Relaxed structures: PtTe

One point defect at a time was put into PtTe: Te vacancy; Pt-on-Te antisite; Pt vacancy. The perfect cell has 28 atoms. Its lattice was held, and the atoms relaxed.

PtTe (R-3m), relaxed in rev-vdW-DF2 (VASP):
{"group": "R-3m", "cell": {"a": 3.991, "c": 20.128}, "sites": [["Pt", "6c", 0, 0, 0.3697], ["Te", "6c", 0, 0, 0.0985]]}

A neutral Te vacancy in PtTe (R-3m), 28-atom cell, relaxed in rev-vdW-DF2 (VASP):
{"group": "R3", "cell": {"a": 10.56, "c": 20.128}, "sites": [["Pt", "3a", 0, 0, 0.2265], ["Pt", "3a", 0, 0, 0.4881], ["Pt", "9b", 0.047, 0.8022, 0.8915], ["Pt", "9b", 0.0543, 0.8157, 0.1529], ["Pt", "9b", 0.1396, 0.4286, 0.2273], ["Pt", "9b", 0.1447, 0.4332, 0.4898], ["Te", "3a", 0, 0, 0.9454], ["Te", "9b", 0.0382, 0.8066, 0.6233], ["Te", "9b", 0.0533, 0.81, 0.4271], ["Te", "9b", 0.1436, 0.4208, 0.7588], ["Te", "9b", 0.1458, 0.4297, 0.9571]]}

A neutral Pt-on-Te antisite in PtTe (R-3m), 28-atom cell, relaxed in rev-vdW-DF2 (VASP):
{"group": "R3", "cell": {"a": 10.56, "c": 20.128}, "sites": [["Pt", "3a", 0, 0, 0.2287], ["Pt", "3a", 0, 0, 0.4887], ["Pt", "3a", 0, 0, 0.7225], ["Pt", "9b", 0.0409, 0.8, 0.8949], ["Pt", "9b", 0.0521, 0.8136, 0.1552], ["Pt", "9b", 0.1326, 0.4275, 0.2257], ["Pt", "9b", 0.1573, 0.4522, 0.4843], ["Te", "3a", 0, 0, 0.9512], ["Te", "9b", 0.0338, 0.8197, 0.6293], ["Te", "9b", 0.0567, 0.8102, 0.4303], ["Te", "9b", 0.1435, 0.4229, 0.7597], ["Te", "9b", 0.1451, 0.4257, 0.957]]}

A neutral Pt vacancy in PtTe (R-3m), 28-atom cell, relaxed in rev-vdW-DF2 (VASP):
{"group": "R3", "cell": {"a": 10.56, "c": 20.128}, "sites": [["Pt", "3a", 0, 0, 0.5121], ["Pt", "9b", 0.0492, 0.8103, 0.4392], ["Pt", "9b", 0.0499, 0.8094, 0.1799], ["Pt", "9b", 0.1445, 0.4297, 0.7734], ["Pt", "9b", 0.1532, 0.4445, 0.5079], ["Te", "3a", 0, 0, 0.0444], ["Te", "3a", 0, 0, 0.2404], ["Te", "9b", 0.0429, 0.8307, 0.7253], ["Te", "9b", 0.0444, 0.8056, 0.9112], ["Te", "9b", 0.131, 0.4286, 0.2372], ["Te", "9b", 0.1456, 0.4265, 0.0436]]}
